Tetragonal Li3BiTe4 from first principles

This crystal was derived from Li3PTe4 (I-42m; itself made from Li3PS4 by substitution) by replacing P by Bi.

Structure relaxed by PBE in the program VASP. Also run on that structure: the hybrid HSE06@PBE (GPAW) and r2SCAN (GPAW). Relaxed separately: the machine-learned potential PET-OMAD-S.

Computing times, on virtual CPUs of a shared server
Method | k-points | One run
PBE (VASP) | 7×7×7 | not given
r2SCAN (GPAW) | 7×7×7 | 6 min on 2 CPUs
HSE06@PBE (GPAW) | 3×3×3 | 88 s on 2 CPUs
PET-OMAD-S | n/a | under 1 s on 1 CPU
One run is the wall time to compute the 8-atom cell from scratch, at fixed geometry with those k-points, plus any analysis of its bands, orbitals and charges, which differs between methods.

The HSE06@PBE k-mesh misses a band edge, which was reached by a step of 0.20 eV along the PBE bands. Spin-orbit coupling is left out of the properties listed below, though the crystal holds Bi and Te.

Property | Method and value
Band gap (eV) | PBE gives 0.08, HSE06@PBE gives 0.55, r2SCAN gives 0.22
Formation energy (eV/atom) | PBE gives −0.483, PET-OMAD-S gives −0.434
Volume per atom (Å³) | PBE gives 33.40, PET-OMAD-S gives 31.59

At 0 K, PET-OMAD-S finds a vibration that is very soft or unstable.

The crystal is tetragonal (I-42m). Its primitive cell in JSON:
{"lattice_angstrom": [[-3.2915, 3.2915, 6.165], [3.2915, -3.2915, 6.165], [3.2915, 3.2915, -6.165]], "species": ["Li", "Li", "Li", "Bi", "Te", "Te", "Te", "Te"], "fractional": [[0.5, 0.5, 0.0], [0.75, 0.25, 0.5], [0.25, 0.75, 0.5], [0.0, 0.0, 0.0], [0.6114, 0.1157, 0.0], [0.1157, 0.6114, 0.0], [0.3886, 0.3886, 0.5043], [0.8843, 0.8843, 0.4957]]}

Li has 4 Te at 2.72 to 2.86 Å; Bi has 4 Te at 2.89 Å.